Relaxed structures: Mg2Cd3Se3Te2

One point defect at a time was put into Mg2Cd3Se3Te2: Te-on-Se antisite (site 3 of 3); Te vacancy (next to 1 Cd and 3 Mg); Cd-on-Te antisite (next to 1 Cd and 3 Mg). The perfect cell has 30 atoms. Its lattice was held, and the atoms relaxed.

Mg2Cd3Se3Te2 (Cm), relaxed in r2SCAN:
{"group": "Cm", "cell": {"a": 7.654, "b": 4.419, "c": 18.163, "beta": 98.08}, "sites": [["Cd", "2a", 0.1055, 0.5, 0.8168], ["Cd", "2a", 0.1994, 0, 0.5975], ["Cd", "2a", 0.398, 0, 0.1938], ["Mg", "2a", 0.0022, 0, 0.0068], ["Mg", "2a", 0.2944, 0.5, 0.3839], ["Se", "2a", 0.2471, 0.5, 0.241], ["Se", "2a", 0.3486, 0, 0.046], ["Se", "2a", 0.4545, 0.5, 0.8639], ["Te", "2a", 0.0535, 0.5, 0.6596], ["Te", "2a", 0.1467, 0, 0.4408]]}

Mg2Cd3Se3Te2 (Cm), relaxed in PBEsol:
{"group": "Cm", "cell": {"a": 7.605, "b": 4.391, "c": 18.023, "beta": 98.09}, "sites": [["Cd", "2a", 0.1053, 0.5, 0.8165], ["Cd", "2a", 0.1997, 0, 0.5983], ["Cd", "2a", 0.3981, 0, 0.1937], ["Mg", "2a", 0.0023, 0, 0.0068], ["Mg", "2a", 0.2944, 0.5, 0.3841], ["Se", "2a", 0.2469, 0.5, 0.2401], ["Se", "2a", 0.3487, 0, 0.046], ["Se", "2a", 0.4541, 0.5, 0.8628], ["Te", "2a", 0.0535, 0.5, 0.6596], ["Te", "2a", 0.1471, 0, 0.4421]]}

A neutral Te-on-Se antisite (site 3 of 3) in Mg2Cd3Se3Te2 (Cm), 30-atom cell, relaxed in r2SCAN:
30
Lattice="0 -7.6544 0 -6.6289 -3.8272 0 2.2096 -1.2757 -17.9832" pbc="T T T"
Se -2.208 -8.93 -15.552
Se 0.001 -5.104 -15.552
Te -4.419 -5.103 -15.515
Cd -4.418 -10.086 -14.627
Cd -2.106 -6.439 -14.627
Cd -0.103 -2.613 -14.627
Te -4.419 -10.188 -11.814
Te -2.2 -6.384 -11.814
Te -0.015 -2.56 -11.814
Cd 0.006 -7.658 -10.72
Cd -4.421 -7.644 -10.71
Cd -2.219 -3.831 -10.71
Te -4.418 -7.651 -7.903
Te 0.006 -7.658 -7.914
Te -2.212 -3.831 -7.903
Mg -2.205 -8.929 -6.909
Mg -4.421 -5.102 -6.896
Mg 0.002 -5.107 -6.909
Se -2.198 -8.923 -4.349
Se -4.431 -5.096 -4.338
Se 0 -5.116 -4.349
Cd -4.402 -10.193 -3.519
Cd -2.226 -6.369 -3.519
Cd -0.002 -2.573 -3.519
Se -4.403 -10.196 -0.869
Se -2.225 -6.37 -0.869
Se -0.001 -2.571 -0.869
Mg 0 -7.655 -0.286
Mg -4.419 -7.654 -0.143
Mg -2.21 -3.827 -0.143

A neutral Te-on-Se antisite (site 3 of 3) in Mg2Cd3Se3Te2 (Cm), 30-atom cell, relaxed in PBEsol:
30
Lattice="0 -7.605 0 -6.5861 -3.8025 0 2.1954 -1.2675 -17.8438" pbc="T T T"
Se -2.194 -8.873 -15.41
Te -4.39 -5.07 -15.388
Se 0.001 -5.071 -15.41
Cd -4.389 -10.026 -14.51
Cd -2.096 -6.395 -14.51
Cd -0.098 -2.594 -14.51
Te -4.391 -10.123 -11.725
Te -2.187 -6.342 -11.724
Te -0.015 -2.543 -11.725
Cd 0.005 -7.608 -10.653
Cd -4.393 -7.595 -10.642
Cd -2.205 -3.805 -10.642
Te -4.388 -7.601 -7.864
Te 0.007 -7.609 -7.876
Te -2.197 -3.807 -7.864
Mg -2.189 -8.872 -6.858
Mg 0.003 -5.075 -6.858
Mg -4.392 -5.07 -6.843
Se -2.184 -8.865 -4.299
Se -4.404 -5.062 -4.288
Se -0.001 -5.084 -4.299
Cd -4.374 -10.126 -3.488
Cd -2.212 -6.328 -3.488
Cd -0.003 -2.557 -3.488
Se -4.374 -10.129 -0.859
Se -2.213 -6.327 -0.859
Se -0.001 -2.556 -0.859
Mg 0 -7.605 -0.291
Mg -4.391 -7.604 -0.138
Mg -2.196 -3.803 -0.138

A neutral Te vacancy (next to 1 Cd and 3 Mg) in Mg2Cd3Se3Te2 (Cm), 30-atom cell, relaxed in r2SCAN:
29
Lattice="0 -7.6544 0 -6.6289 -3.8272 0 2.2096 -1.2757 -17.9832" pbc="T T T"
Se -2.175 -8.95 -15.486
Se -4.419 -5.06 -15.47
Se -0.037 -5.125 -15.47
Cd -4.417 -10.143 -14.53
Cd -2.263 -6.412 -14.53
Cd 0.049 -2.58 -14.533
Te -4.42 -9.947 -11.674
Te -2.434 -6.507 -11.674
Te 0.22 -2.679 -11.677
Cd -0.001 -7.653 -10.972
Cd -2.211 -3.827 -10.972
Cd -4.423 -7.652 -9.65
Te 0.002 -7.651 -8.037
Te -2.211 -3.83 -8.037
Mg -2.323 -8.864 -7.114
Mg -4.422 -5.251 -7.122
Mg 0.127 -5.026 -7.122
Se -2.25 -8.907 -4.517
Se -4.421 -5.157 -4.523
Se 0.046 -5.074 -4.523
Cd -4.42 -10.234 -3.583
Cd -2.186 -6.365 -3.583
Cd -0.02 -2.54 -3.565
Se -4.42 -10.217 -0.907
Se -2.2 -6.373 -0.907
Se -0.009 -2.546 -0.885
Mg -4.412 -7.659 -0.104
Mg 0 -7.645 -0.083
Mg -2.217 -3.831 -0.083

A neutral Te vacancy (next to 1 Cd and 3 Mg) in Mg2Cd3Se3Te2 (Cm), 30-atom cell, relaxed in PBEsol:
29
Lattice="0 -7.605 0 -6.5861 -3.8025 0 2.1954 -1.2675 -17.8438" pbc="T T T"
Se -2.157 -8.895 -15.338
Se -0.04 -5.095 -15.319
Se -4.39 -5.023 -15.319
Cd -4.388 -10.071 -14.404
Cd -2.253 -6.375 -14.404
Cd 0.054 -2.566 -14.408
Te -4.391 -9.878 -11.565
Te -2.423 -6.469 -11.565
Te 0.224 -2.664 -11.568
Cd 0 -7.604 -10.855
Cd -2.196 -3.803 -10.855
Cd -4.394 -7.603 -9.618
Te 0.002 -7.601 -7.977
Te -2.198 -3.806 -7.977
Mg -2.368 -8.773 -7.093
Mg -4.394 -5.285 -7.1
Mg 0.184 -4.96 -7.1
Se -2.235 -8.85 -4.488
Se -4.393 -5.122 -4.493
Se 0.043 -5.042 -4.493
Cd -4.391 -10.163 -3.573
Cd -2.176 -6.325 -3.573
Cd -0.017 -2.525 -3.553
Se -4.392 -10.152 -0.912
Se -2.186 -6.331 -0.912
Se -0.01 -2.529 -0.888
Mg -4.383 -7.609 -0.107
Mg -0.001 -7.596 -0.083
Mg -2.204 -3.807 -0.083

A neutral Cd-on-Te antisite (next to 1 Cd and 3 Mg) in Mg2Cd3Se3Te2 (Cm), 30-atom cell, spin-polarized, relaxed in r2SCAN:
30
Lattice="0 -7.6544 0 -6.6289 -3.8272 0 2.2096 -1.2757 -17.9832" pbc="T T T"
Se -2.228 -8.919 -15.54
Se -4.418 -5.125 -15.542
Se 0.02 -5.093 -15.542
Cd -4.419 -10.234 -14.743
Cd -2.185 -6.365 -14.743
Cd -0.022 -2.539 -14.744
Te -4.42 -10.254 -11.915
Te -2.168 -6.354 -11.915
Te -0.043 -2.527 -11.915
Cd -4.42 -7.654 -10.964
Cd -0.001 -7.654 -10.762
Cd -2.21 -3.827 -10.762
Cd -4.422 -7.653 -8.229
Te 0.002 -7.657 -7.911
Te -2.206 -3.828 -7.911
Mg -2.226 -8.921 -6.789
Mg -4.415 -5.121 -6.786
Mg 0.018 -5.097 -6.786
Se -2.209 -8.93 -4.262
Se -4.418 -5.097 -4.259
Se -0.004 -5.107 -4.259
Cd -4.42 -10.199 -3.429
Cd -2.216 -6.382 -3.429
Cd 0.004 -2.554 -3.441
Se -4.42 -10.204 -0.786
Se -2.211 -6.379 -0.786
Se 0 -2.551 -0.801
Mg -4.424 -7.652 -0.109
Mg -0.001 -7.658 -0.113
Mg -2.206 -3.825 -0.113

A neutral Cd-on-Te antisite (next to 1 Cd and 3 Mg) in Mg2Cd3Se3Te2 (Cm), 30-atom cell, spin-polarized, relaxed in PBEsol:
30
Lattice="0 -7.605 0 -6.5861 -3.8025 0 2.1954 -1.2675 -17.8438" pbc="T T T"
Se -2.217 -8.86 -15.397
Se -4.389 -5.098 -15.399
Se 0.025 -5.058 -15.399
Cd -4.389 -10.173 -14.625
Cd -2.166 -6.322 -14.625
Cd -0.026 -2.52 -14.624
Te -4.392 -10.206 -11.819
Te -2.139 -6.303 -11.819
Te -0.058 -2.502 -11.819
Cd -4.391 -7.605 -10.964
Cd -0.001 -7.604 -10.657
Cd -2.196 -3.802 -10.657
Cd -4.394 -7.603 -8.25
Te 0.003 -7.608 -7.851
Te -2.192 -3.803 -7.851
Mg -2.254 -8.839 -6.743
Mg -4.387 -5.136 -6.739
Mg 0.06 -5.04 -6.739
Se -2.197 -8.872 -4.214
Se -4.39 -5.065 -4.21
Se -0.004 -5.074 -4.21
Cd -4.392 -10.132 -3.401
Cd -2.203 -6.341 -3.401
Cd 0.004 -2.537 -3.417
Se -4.392 -10.139 -0.776
Se -2.197 -6.337 -0.776
Se -0.001 -2.535 -0.795
Mg -4.397 -7.602 -0.109
Mg -0.001 -7.61 -0.111
Mg -2.192 -3.799 -0.111
